Relaxed structures: WAl5

In WAl5, one Al atom in 40 (site 2 of 3) was replaced by Fe or As. All runs used one cell of 48 atoms, in which the atoms and the lattice relaxed.

Fe substituting for Al (site 2 of 3) in WAl5 (P6322), 1 in 40, spin-polarized, relaxed in r2SCAN:
{"group": "P312", "cell": {"a": 9.717, "c": 8.837}, "sites": [["Al", "1a", 0, 0, 0], ["Al", "1e", "2/3", "1/3", 0], ["Al", "1f", "2/3", "1/3", 0.5], ["Al", "3j", 0.0018, 0.5009, 0], ["Al", "3j", 0.1677, 0.3354, 0], ["Al", "3k", 0.1696, 0.3392, 0.5], ["Al", "3k", 0.3331, 0.1665, 0.5], ["Al", "6l", 0.0004, 0.1672, 0.2503], ["Al", "6l", 0.1713, 0.5059, 0.2549], ["Al", "6l", 0.3349, 0.0023, 0.7505], ["Al", "6l", 0.498, 0.1642, 0.2497], ["Fe", "1d", "1/3", "2/3", 0.5], ["W", "1b", 0, 0, 0.5], ["W", "1c", "1/3", "2/3", 0], ["W", "3j", 0.3338, 0.1669, 0], ["W", "3k", 0.5011, 0.0022, 0.5]]}

Fe substituting for Al (site 2 of 3) in WAl5 (P6322), 1 in 40, spin-polarized, relaxed in PBEsol:
{"group": "P312", "cell": {"a": 9.722, "c": 8.827}, "sites": [["Al", "1b", 0, 0, 0.5], ["Al", "1e", "2/3", "1/3", 0], ["Al", "1f", "2/3", "1/3", 0.5], ["Al", "3j", 0.1708, 0.3417, 0], ["Al", "3j", 0.3328, 0.1664, 0], ["Al", "3k", 0.0028, 0.5014, 0.5], ["Al", "3k", 0.1681, 0.3363, 0.5], ["Al", "6l", 0.0009, 0.1678, 0.7506], ["Al", "6l", 0.1728, 0.5082, 0.7577], ["Al", "6l", 0.3352, 0.003, 0.2506], ["Al", "6l", 0.4977, 0.1634, 0.7495], ["Fe", "1c", "1/3", "2/3", 0], ["W", "1a", 0, 0, 0], ["W", "1d", "1/3", "2/3", 0.5], ["W", "3j", 0.5016, 0.0032, 0], ["W", "3k", 0.3337, 0.1669, 0.5]]}

Fe substituting for Al (site 2 of 3) in WAl5 (P6322), 1 in 40, spin-polarized, relaxed in HSE06:
{"group": "P312", "cell": {"a": 9.745, "c": 8.84}, "sites": [["Al", "1b", 0, 0, 0.5], ["Al", "1e", "2/3", "1/3", 0], ["Al", "1f", "2/3", "1/3", 0.5], ["Al", "3j", 0.1691, 0.3382, 0], ["Al", "3j", 0.333, 0.1665, 0], ["Al", "3k", 0.0011, 0.5005, 0.5], ["Al", "3k", 0.1674, 0.3348, 0.5], ["Al", "6l", 0.1666, 0.0006, 0.7503], ["Al", "6l", 0.1693, 0.5048, 0.7527], ["Al", "6l", 0.3354, 0.0028, 0.2503], ["Al", "6l", 0.4975, 0.1641, 0.7498], ["Fe", "1c", "1/3", "2/3", 0], ["W", "1a", 0, 0, 0], ["W", "1d", "1/3", "2/3", 0.5], ["W", "3j", 0.5009, 0.0018, 0], ["W", "3k", 0.3337, 0.1668, 0.5]]}

As substituting for Al (site 2 of 3) in WAl5 (P6322), 1 in 40, relaxed in r2SCAN:
{"group": "P312", "cell": {"a": 9.756, "c": 8.813}, "sites": [["Al", "1c", "1/3", "2/3", 0], ["Al", "1d", "1/3", "2/3", 0.5], ["Al", "1e", "2/3", "1/3", 0], ["Al", "3j", 0.1673, 0.3346, 0], ["Al", "3j", 0.3352, 0.1676, 0], ["Al", "3k", 0.001, 0.5005, 0.5], ["Al", "3k", 0.3405, 0.1702, 0.5], ["Al", "6l", 0.001, 0.168, 0.2479], ["Al", "6l", 0.0023, 0.3349, 0.7495], ["Al", "6l", 0.1652, 0.4982, 0.2507], ["Al", "6l", 0.5041, 0.1665, 0.2496], ["As", "1b", 0, 0, 0.5], ["W", "1a", 0, 0, 0], ["W", "1f", "2/3", "1/3", 0.5], ["W", "3j", 0.0004, 0.5002, 0], ["W", "3k", 0.1654, 0.3308, 0.5]]}

As substituting for Al (site 2 of 3) in WAl5 (P6322), 1 in 40, relaxed in PBEsol:
{"group": "P312", "cell": {"a": 9.768, "c": 8.811}, "sites": [["Al", "1c", "1/3", "2/3", 0], ["Al", "1d", "1/3", "2/3", 0.5], ["Al", "1e", "2/3", "1/3", 0], ["Al", "3j", 0.1673, 0.3346, 0], ["Al", "3j", 0.3352, 0.1676, 0], ["Al", "3k", 0.0009, 0.5005, 0.5], ["Al", "3k", 0.3398, 0.1699, 0.5], ["Al", "6l", 0.0011, 0.1677, 0.248], ["Al", "6l", 0.0029, 0.3353, 0.7496], ["Al", "6l", 0.1647, 0.4978, 0.2507], ["Al", "6l", 0.5045, 0.1665, 0.2496], ["As", "1b", 0, 0, 0.5], ["W", "1a", 0, 0, 0], ["W", "1f", "2/3", "1/3", 0.5], ["W", "3j", 0.0005, 0.5002, 0], ["W", "3k", 0.1656, 0.3311, 0.5]]}

As substituting for Al (site 2 of 3) in WAl5 (P6322), 1 in 40, relaxed in HSE06:
{"group": "P312", "cell": {"a": 9.779, "c": 8.804}, "sites": [["Al", "1c", "1/3", "2/3", 0], ["Al", "1d", "1/3", "2/3", 0.5], ["Al", "1e", "2/3", "1/3", 0], ["Al", "3j", 0.1674, 0.3347, 0], ["Al", "3j", 0.3353, 0.1677, 0], ["Al", "3k", 0.0009, 0.5004, 0.5], ["Al", "3k", 0.3404, 0.1702, 0.5], ["Al", "6l", 0.0012, 0.1676, 0.2482], ["Al", "6l", 0.003, 0.3355, 0.7494], ["Al", "6l", 0.1647, 0.4976, 0.2509], ["Al", "6l", 0.5048, 0.1664, 0.2497], ["As", "1b", 0, 0, 0.5], ["W", "1a", 0, 0, 0], ["W", "1f", "2/3", "1/3", 0.5], ["W", "3j", 0.0005, 0.5002, 0], ["W", "3k", 0.1654, 0.3307, 0.5]]}
